Relaxed structures: CrZn2Te3

Films of CrZn2Te3 with (010) faces were cut to different thicknesses. Each has the bulk's composition, and bare surfaces. Indices refer to the conventional cell of the ordered crystal (Imm2). On the cubic axes of the simpler crystal in which Cr and Zn aren't told apart, (010) is of the type {110}. The in-plane lattice was held at the bulk's, and all atoms relaxed.

The (010) surface of CrZn2Te3 (Imm2), 6.6 Å film, spin-polarized, relaxed in PBE (VASP):
6
Lattice="4.3297 0 0 0 6.2689 0 0 0 17.4646" pbc="T T F"
Te 2.165 4.667 6.325
Zn 0 3.434 7.085
Te 0 1.355 8.732
Cr 2.165 5.953 8.732
Zn 0 3.434 10.38
Te 2.165 4.667 11.14

The (010) surface of CrZn2Te3 (Imm2), 13.2 Å film, spin-polarized, relaxed in PBE (VASP):
12
Lattice="4.3297 0 0 0 6.2689 0 0 0 24.0685" pbc="T T F"
Te 2.165 4.628 6.302
Zn 0 3.492 7.191
Cr 2.165 6.135 8.541
Te 0 1.469 8.869
Te 2.165 4.685 10.871
Zn 0 3.1 11.024
Zn 2.165 6.234 13.044
Te 0 1.55 13.198
Te 2.165 4.603 15.199
Cr 0 3.001 15.528
Zn 2.165 0.357 16.878
Te 0 1.494 17.766

The (010) surface of CrZn2Te3 (Imm2), 19.8 Å film, spin-polarized, relaxed in PBE (VASP):
18
Lattice="4.3297 0 0 0 6.2689 0 0 0 30.6724" pbc="T T F"
Te 2.165 4.663 6.296
Zn 0 3.514 7.171
Cr 2.165 6.135 8.56
Te 0 1.481 8.837
Te 2.165 4.683 10.902
Zn 0 3.098 10.997
Zn 2.165 6.227 13.086
Te 0 1.532 13.158
Cr 0 3.137 15.336
Te 2.165 4.722 15.336
Te 0 1.532 17.515
Zn 2.165 6.227 17.586
Zn 0 3.098 19.675
Te 2.165 4.683 19.771
Te 0 1.481 21.836
Cr 2.165 6.135 22.113
Zn 0 3.514 23.501
Te 2.165 4.663 24.376
